Relaxed structures: Mo6BiSe8

One point defect at a time was put into Mo6BiSe8: Se vacancy (3-fold site); Mo vacancy. The perfect cell has 30 atoms. Its lattice was held, and the atoms relaxed.

A neutral Se vacancy (3-fold site) in Mo6BiSe8 (R-3), 30-atom cell, relaxed in r2SCAN:
{"group": "R3", "cell": {"a": 9.626, "c": 23.75}, "sites": [["Bi", "3a", 0, 0, 0.4973], ["Bi", "3a", 0, 0, 0], ["Mo", "9b", 0.0108, 0.1655, 0.2969], ["Mo", "9b", 0.0144, 0.1671, 0.7968], ["Mo", "9b", 0.1625, 0.1475, 0.704], ["Mo", "9b", 0.1661, 0.1523, 0.2038], ["Se", "3a", 0, 0, 0.1201], ["Se", "3a", 0, 0, 0.3808], ["Se", "3a", 0, 0, 0.8801], ["Se", "9b", 0.0011, 0.3724, 0.8746], ["Se", "9b", 0.0025, 0.3749, 0.3729], ["Se", "9b", 0.0304, 0.6928, 0.959], ["Se", "9b", 0.0391, 0.7054, 0.4592]]}

A neutral Se vacancy (3-fold site) in Mo6BiSe8 (R-3), 30-atom cell, relaxed in PBEsol:
{"group": "R3", "cell": {"a": 9.459, "c": 23.576}, "sites": [["Bi", "3a", 0, 0, 0.0003], ["Bi", "3a", 0, 0, 0.4967], ["Mo", "9b", 0.0161, 0.8454, 0.7972], ["Mo", "9b", 0.017, 0.8526, 0.2977], ["Mo", "9b", 0.1691, 0.0128, 0.7021], ["Mo", "9b", 0.1719, 0.0172, 0.2028], ["Se", "3a", 0, 0, 0.1203], ["Se", "3a", 0, 0, 0.6183], ["Se", "3a", 0, 0, 0.8802], ["Se", "9b", 0.0004, 0.3746, 0.6266], ["Se", "9b", 0.001, 0.6367, 0.3751], ["Se", "9b", 0.0025, 0.374, 0.1246], ["Se", "9b", 0.0404, 0.7048, 0.2085]]}

A neutral Mo vacancy in Mo6BiSe8 (R-3), 30-atom cell, relaxed in r2SCAN:
29
Lattice="-9.6264 0 0 4.8132 8.3367 0 0 -5.5578 -7.9167" pbc="T T T"
Bi 4.355 2.773 -7.851
Mo 1.515 -0.111 -7.052
Se -8.373 -2.744 -6.981
Mo -0.847 -1.219 -7.029
Se 1.697 2.455 -7.034
Se -2.933 0.248 -6.907
Se -4.816 -2.729 -6.791
Se -4.719 2.786 -5.089
Se -1.209 2.715 -4.989
Se -1.708 -2.466 -4.906
Mo 0.696 -1.391 -4.853
Se -6.602 -0.304 -4.95
Mo 0.894 1.23 -4.874
Mo -1.508 0.087 -4.829
Bi -0.198 5.064 -3.721
Mo -5.633 1.489 -3.152
Se -3.527 0.077 -3.055
Mo -3.213 2.689 -3.073
Mo -5.437 4.158 -3.082
Se 1.847 3.067 -3.005
Se -3.034 5.299 -2.952
Se 0.048 0.003 -2.849
Se -6.542 0.365 -1.102
Se -0.077 5.766 -1.021
Mo -4.149 1.449 -0.923
Se -1.765 2.546 -0.943
Se 3.587 5.549 -0.947
Mo -6.339 2.878 -0.838
Mo -3.919 4.084 -0.845

A neutral Mo vacancy in Mo6BiSe8 (R-3), 30-atom cell, relaxed in PBEsol:
29
Lattice="-9.4592 0 0 4.7296 8.1919 0 0 -5.4612 -7.8587" pbc="T T T"
Bi 4.492 2.714 -7.804
Mo -0.881 -1.211 -7.012
Mo 1.509 -0.125 -7.018
Se 1.728 2.401 -6.961
Se -8.265 -2.739 -6.913
Se -2.95 0.277 -6.857
Se -4.728 -2.729 -6.741
Se -4.654 2.73 -5.039
Se -1.166 2.698 -4.962
Se -1.741 -2.425 -4.893
Se -6.471 -0.35 -4.915
Mo 0.66 -1.402 -4.798
Mo -1.531 0.131 -4.788
Mo 0.91 1.242 -4.807
Bi -0.114 5.223 -3.742
Mo -5.591 1.448 -3.123
Mo -3.133 2.623 -3.085
Mo -5.365 4.117 -3.082
Se -3.485 0.02 -3.013
Se 1.778 3.023 -2.958
Se -2.968 5.192 -2.932
Se 0.027 0 -2.83
Se -6.441 0.306 -1.059
Se -1.72 2.475 -0.962
Se 3.512 5.451 -0.96
Se -0.091 5.705 -0.992
Mo -4.061 1.372 -0.9
Mo -6.263 2.834 -0.825
Mo -3.83 4.017 -0.827
